Crystal record: NbVW2 (Cm)

NbVW2 was derived from NbVW2 (P2/m; itself made from VW by substitution) by rearranging the V and Nb atoms into a pattern of space group Cm.

Method
PBE: plane-wave DFT (our DFT code), gave the structure
SevenNet-l3i5: machine-learned potential, relaxed for itself

Computing times, on virtual CPUs of a shared Intel Xeon (Granite Rapids) server
Method | k-points | One run
PBE (our DFT code) | 5×5×5 | 5.3 min on 1 CPU
r2SCAN (VASP) | 5×5×5 | not given
SevenNet-l3i5 | n/a | 1.2 s on 1 CPU
One run is the wall time to compute the 16-atom cell from scratch, at fixed geometry with those k-points, plus any analysis of its bands, orbitals and charges, which differs between methods.

The density of states is a broadened average over interpolated bands, and can be 20% or more from the value at the Fermi level itself. The k-mesh alone can make changes of about 3% in the density of states, so its trend here is hardly resolved.

Properties
Property | PBE | SevenNet-l3i5
Formation energy (eV/atom) | −0.039 | −0.052
Volume per atom (Å³) | 15.90 | 15.94
Bulk modulus (GPa) | 237 | 248
Density of states within 0.4 eV of E_F (states/eV per atom) | 0.79 | n/a
Shear modulus (GPa) | 73 | 54
Debye temperature from elasticity (K) | 313 | 269

It has no band gap in PBE, and the states at the Fermi level are mainly V d and W d.

Stability
At 0 K, PBE finds no imaginary vibration at the zone centre. In PBE another ordering, of space group P2/m, lies 2 meV/atom lower.

Structure
Monoclinic, Cm (No. 8), with a = 10.507 Å, b = 8.953 Å, c = 6.927 Å, β = 128.7°
V 2a (0.9963, 0, 0.997), 2a (0.7512, 0, 0.497), 2a (0.5039, 0, 0.006), 2a (0.8733, 0, 0.249)
Nb 2a (0.2483, 0, 0.498), 2a (0.6289, 0, 0.756), 2a (0.3763, 0, 0.248), 2a (0.1217, 0, 0.748)
W 4b (0.0622, 0.250, 0.373), 4b (0.3161, 0.252, 0.877), 4b (0.1861, 0.254, 0.125), 4b (0.4357, 0.253, 0.624)